Tetragonal Bi2AsSeCl from first principles

The starting structure is that of Bi2O2Se (I4/mmm), with O replaced by equal parts of As and Cl in one ordered arrangement.

We optimised the atoms and lattice with plane-wave r2SCAN in VASP, keeping the symmetry. For comparison we relaxed it with PBEsol (VASP) and the machine-learned potential PET-OMat-S.

Computing times, on virtual CPUs of a shared Intel Xeon server
Method | k-points | One run
r2SCAN (VASP) | 9×9×9 | not given
r2SCAN (GPAW) | 9×9×9 | 4.8 min on 8 CPUs
PBEsol (VASP) | 9×9×9 | not given
TPSS (VASP) | 9×9×9 | not given
PET-OMat-S | n/a | under 1 s on 1 CPU
One run is the wall time to compute the 5-atom cell from scratch, at fixed geometry with those k-points, plus any analysis of its bands, orbitals and charges, which differs between methods.

A machine-learned potential finds that this structure, once disturbed, distorts and gains at least 267 meV per atom. The density of states is a broadened average over interpolated bands, and can be 20% or more from the value at the Fermi level itself. The k-mesh alone can make changes of about 3% in the density of states, so its trend here is hardly resolved. A review of the runs doubts the density of states from r2SCAN (VASP), as the average over energy may be far from the value at the Fermi level itself, and can even change the other way.

Property | r2SCAN | PBEsol | PET-OMat-S
Formation energy (eV/atom) | −0.013 | 0.004 | −0.008
Volume per atom (Å³) | 27.94 | 26.96 | 28.46
Density of states at E_F (states/eV per atom) | 0.06 | 0.12 | n/a
Highest phonon at Γ (cm⁻¹) | n/a | n/a | 206

It has no band gap in r2SCAN, and the states at the Fermi level are mainly As p and Bi p.

At 0 K, local-orbital LDA in the program CP2K finds it unstable, with imaginary vibration at the zone centre (down to 77i cm⁻¹).

The crystal is tetragonal (I-4m2). Its primitive cell in POSCAR format:
Bi2AsSeCl
1.0
0 -4.5979 0
-4.5979 0 0
2.2989 -2.2989 -6.6083
Cl As Se Bi
1 1 1 2
Direct
0.25 0.25 0.5
0.75 0.75 0.5
0 0 0
0.3764 0.6236 0.2472
0.6236 0.3764 0.7528